Relaxed structures: TaNbO5

The amount of N in TaNbO5 was varied, by putting it in place of one O atom (site 2 of 6) in cells of 28 and 14 atoms. In each cell the atoms and the lattice relaxed.

N substituting for O (site 2 of 6) in TaNbO5 (C2), 5% N, spin-polarized, relaxed in r2SCAN (VASP):
28
Lattice="-6.4458 2.4399 -0.015 1.3613 4.8827 -5.3897 1.3587 -4.8836 -5.3912" pbc="T T T"
O -1.634 2.78 -8.781
Nb 0.249 -1.194 -8.134
O 2.037 -0.502 -8.089
Nb -2.637 1.235 -8.045
O -0.756 0.35 -7.424
O -3.279 -0.251 -6.882
O -3.287 4.625 -6.873
O 0.244 -2.174 -6.612
O 0.251 2.712 -6.589
O -2.256 -2.78 -6.051
O -2.256 2.104 -6.056
Ta -0.445 -3.708 -5.47
O 1.363 -4.37 -5.414
Ta -3.281 -1.274 -5.35
Ta -0.451 1.176 -5.443
O -5.09 2.957 -5.38
Ta -3.279 3.627 -5.333
O -1.473 -0.341 -4.741
O -1.462 4.546 -4.743
O -3.976 0.279 -4.217
O -3.97 5.143 -4.179
O -0.449 -2.708 -3.921
O -0.437 2.194 -3.917
O -2.932 2.786 -3.379
Nb -1.133 -1.239 -2.746
Nb -3.928 1.217 -2.674
N -5.764 1.976 -2.695
O -2.133 0.332 -2.009

N substituting for O (site 2 of 6) in TaNbO5 (C2), 5% N, spin-polarized, relaxed in PBEsol (VASP):
28
Lattice="-6.4465 2.4388 -0.0288 1.3487 4.8776 -5.3655 1.3493 -4.8761 -5.364" pbc="T T T"
O -1.652 2.777 -8.744
Nb 0.235 -1.184 -8.114
O 2.021 -0.499 -8.05
Nb -2.652 1.246 -8.001
O -0.778 0.35 -7.396
O -3.294 -0.242 -6.849
O -3.288 4.629 -6.836
O 0.229 -2.176 -6.593
O 0.228 2.695 -6.578
O -2.264 -2.779 -6.031
O -2.268 2.096 -6.032
Ta -0.454 -3.706 -5.465
O 1.352 -4.366 -5.387
Ta -0.459 1.174 -5.439
O -5.099 2.953 -5.372
Ta -3.289 -1.273 -5.317
Ta -3.289 3.617 -5.295
O -1.494 -0.342 -4.727
O -1.475 4.539 -4.725
O -3.978 0.267 -4.184
O -3.977 5.13 -4.157
O -0.459 -2.687 -3.919
O -0.451 2.202 -3.912
O -2.938 2.788 -3.364
Nb -1.131 -1.216 -2.755
N 0.676 -0.471 -2.685
Nb -3.956 1.235 -2.646
O -2.127 0.335 -2.011

N substituting for O (site 2 of 6) in TaNbO5 (C2), 10% N, spin-polarized, relaxed in r2SCAN (VASP):
14
Lattice="0 4.8878 0 -1.3605 0 5.3984 6.4817 2.4439 0.0238" pbc="T T T"
O 0 0.522 0
Ta 1.818 1.171 0.066
O 3.63 2.112 0.67
O 1.123 2.717 1.208
O 4.664 4.638 1.485
O 2.139 5.228 2.011
N -0.68 4.414 2.699
Nb 3.968 6.103 2.672
Nb 1.153 3.659 2.75
O 2.982 2.785 3.411
O 0.457 2.194 3.937
O 3.998 5.161 4.214
O 1.491 4.556 4.752
Ta 3.303 3.615 5.356

N substituting for O (site 2 of 6) in TaNbO5 (C2), 10% N, spin-polarized, relaxed in PBEsol (VASP):
14
Lattice="0 4.8771 0 -1.3452 0 5.3601 6.4886 2.4385 0.0437" pbc="T T T"
O 0 0.518 0
Ta 1.818 1.164 0.097
O 3.629 2.1 0.673
O 1.134 2.691 1.226
O 4.668 4.635 1.481
O 2.14 5.217 2.014
Nb 4.004 6.118 2.644
N -0.673 4.4 2.68
Nb 1.14 3.68 2.76
O 3.004 2.778 3.39
O 0.476 2.197 3.923
O 4.009 5.13 4.177
O 1.514 4.539 4.731
Ta 3.326 3.603 5.306
